Triclinic C6H6GaIO2 from first principles

This crystal was modelled from C6H6BIO2 (P-1) by replacing B by Al, then replacing Al by Ga.

How was it computed?
VASP relaxed the cell in HSE06+D3, with PBE PAW potentials (H, C, O, Ga_d, I_GW), a 520 eV cutoff, Gaussian smearing of 0.02 eV, 25% exact exchange screened at 0.2 1/Å, and energies, forces and stresses corrected to twice the k-points along each axis by r2SCAN's change. A copy was also relaxed with r2SCAN+D3(BJ) (our DFT code).

Computing times, on virtual CPUs of a shared AMD EPYC server
Method | k-points | One run
HSE06+D3 (VASP) | 3×2×2 | not given
r2SCAN+D3(BJ) (our DFT code) | 4×3×3 | 2 min on 1 CPU
r2SCAN (VASP) | 4×3×3 | not given
HSE03 (our DFT code) | 3×2×2 | 78 s on 2 CPUs
One run is the wall time to compute the 32-atom cell from scratch, at fixed geometry with those k-points, plus any analysis of its bands, orbitals and charges, which differs between methods. Semilocal runs correct the energies, forces and stresses of HSE06+D3 (VASP) and HSE03 (our DFT code) for a coarse k-mesh, and a single run's time leaves them out.

Spin-orbit coupling is left out of the properties listed below, though the crystal holds I. The formation energy's elemental references include diamond-cubic C and the I2 molecule. HSE06+D3 (VASP): In tests on layered crystals, this functional mostly had a layer's own lattice within 1%, but put the layers 2 to 3% too far apart. The HSE06+D3 k-mesh is coarse, which can put its gap about 0.05 eV off.

Where are the atoms?
data_C6H6GaIO2
_symmetry_space_group_name_H-M 'P-1'
_symmetry_Int_Tables_number 2
_cell_length_a 5.212
_cell_length_b 7.906
_cell_length_c 10.379
_cell_angle_alpha 102.23
_cell_angle_beta 90.37
_cell_angle_gamma 97.29
loop_
_atom_site_label
_atom_site_fract_x
_atom_site_fract_y
_atom_site_fract_z
H1 0.0794 0.106 0.4035
H2 0.766 0.0991 0.5167
H3 0.2007 0.5824 0.0744
H4 0.4702 0.1662 0.8453
H5 0.139 0.1802 0.6753
H6 0.1567 0.438 0.5795
Ga1 0.5081 0.2247 0.3886
C1 0.5066 0.4212 0.3049
C2 0.3333 0.4301 0.2044
C3 0.3387 0.5776 0.1514
C4 0.526 0.7192 0.1967
C5 0.2915 0.2876 0.7075
C6 0.3038 0.4345 0.6532
O1 0.2461 0.0591 0.3963
O2 0.7994 0.185 0.46
I1 0.0676 0.2131 0.1156

What does the calculation predict?
Property | HSE06+D3 | r2SCAN+D3(BJ)
Band gap (eV) | 4.31 | 3.43
Formation energy (eV/atom) | n/a | −0.339
Volume per atom (Å³) | 12.95 | 12.41
Harmonic-mean electron mass (m_e) | 2.554 | 2.822

The machine-learned potential MACE-MPA-0+D3(BJ) has no result, as its cell changes shape by over a third as it relaxes.

What is known of its stability?
At 0 K, rVV10 in our DFT code finds no imaginary vibration at the zone centre.